Computed properties of Al2Sc5N7 (I-4m2)

Al2Sc5N7 was modelled from In2Ga5N7 (I-4m2; itself made from GaN by substitution) by replacing Ga by Sc, then replacing In by Al.

How was it computed?
VASP relaxed the cell in PBEsol, with PBE PAW potentials (N, Al, Sc_sv), a 520 eV cutoff, Gaussian smearing of 0.1 eV. A copy was also relaxed with the machine-learned potential MACE-MPA-0.

Computing times, on virtual CPUs of a shared server
Method | k-points | One run
PBEsol (VASP) | 9×9×9 | 2.8 min on 6 CPUs
MACE-MPA-0 | n/a | under 1 s on 1 CPU
One run is the wall time to compute the 14-atom cell from scratch, at fixed geometry with those k-points, plus any analysis of its bands, orbitals and charges, which differs between methods.

In PBEsol, the conduction edge lies off the points of symmetry and was only roughly located, which at times puts the electron mass 10% or more off.

Where are the atoms?
data_Al2Sc5N7
_symmetry_space_group_name_H-M 'I-4m2'
_symmetry_Int_Tables_number 119
_cell_length_a 3.329
_cell_length_b 3.329
_cell_length_c 33.121
_cell_angle_alpha 90
_cell_angle_beta 90
_cell_angle_gamma 90
loop_
_atom_site_label
_atom_site_fract_x
_atom_site_fract_y
_atom_site_fract_z
N1 0 0.5 0.174
N2 0.5 0 0.0983
N3 0 0.5 0.0376
N4 0.5 0 0.25
Sc1 0 0 0.288
Sc2 0 0 0.1361
Sc3 0 0 0
Al1 0 0 0.4321

Sc has 4 N at 2.08 to 2.09 Å; Al has 4 N at 1.94 to 1.95 Å.

What does the calculation predict?
Property | PBEsol | MACE-MPA-0
Band gap (eV) | 1.83 | n/a
Formation energy (eV/atom) | −1.591 | −1.537
Volume per atom (Å³) | 13.11 | 13.36
Bulk modulus (GPa) | n/a | 153
Harmonic-mean electron mass (m_e) | 1.011 | n/a
Harmonic-mean hole mass (m_e) | 5.66 | n/a

In PBEsol the gap is indirect; the valence edge is mainly N p; the conduction edge is mainly Sc d.

What has been measured?
A sample of this composition has been made, with a cell that fits Fm-3m (Höglund et al., 2009).

What is known of its stability?
At 0 K, MACE-MPA-0 finds no imaginary vibration in a supercell of 56 atoms.